Relaxed structures: GaAlO3

Shear strain was applied to GaAlO3 between [001] and [010]. The strain is the decrease of the right angle between them, in hundredths of a radian. Indices refer to the conventional cell of the ordered crystal (C2/m). Only the atoms relaxed in the strained cells.

GaAlO3 (C2/m), +1.8% shear strain between [001] and [010], relaxed in PBEsol (VASP):
{"group": "P-1", "cell": {"a": 2.963, "b": 5.728, "c": 6.185, "alpha": 103.52, "beta": 103.61, "gamma": 91.03}, "sites": [["Al", "2i", 0.3392, 0.6816, 0.6797], ["Ga", "2i", 0.089, 0.7973, 0.1831], ["O", "2i", 0.1619, 0.1177, 0.3317], ["O", "2i", 0.1764, 0.5604, 0.3499], ["O", "2i", 0.4961, 0.741, 0.9975]]}

GaAlO3 (C2/m), +3.6% shear strain between [001] and [010], relaxed in PBEsol (VASP):
{"group": "P-1", "cell": {"a": 2.963, "b": 5.729, "c": 6.178, "alpha": 103.28, "beta": 103.37, "gamma": 92.06}, "sites": [["Al", "2i", 0.3385, 0.6818, 0.6796], ["Ga", "2i", 0.0863, 0.7971, 0.1829], ["O", "2i", 0.1577, 0.1174, 0.3314], ["O", "2i", 0.1779, 0.5607, 0.3501], ["O", "2i", 0.4932, 0.7408, 0.9973]]}

GaAlO3 (C2/m), +5.4% shear strain between [001] and [010], relaxed in PBEsol (VASP):
{"group": "P-1", "cell": {"a": 2.964, "b": 5.73, "c": 6.172, "alpha": 103.04, "beta": 103.13, "gamma": 93.09}, "sites": [["Al", "2i", 0.3375, 0.6823, 0.6795], ["Ga", "2i", 0.0834, 0.7967, 0.1825], ["O", "2i", 0.1535, 0.117, 0.3309], ["O", "2i", 0.1794, 0.5613, 0.3504], ["O", "2i", 0.4902, 0.7404, 0.997]]}
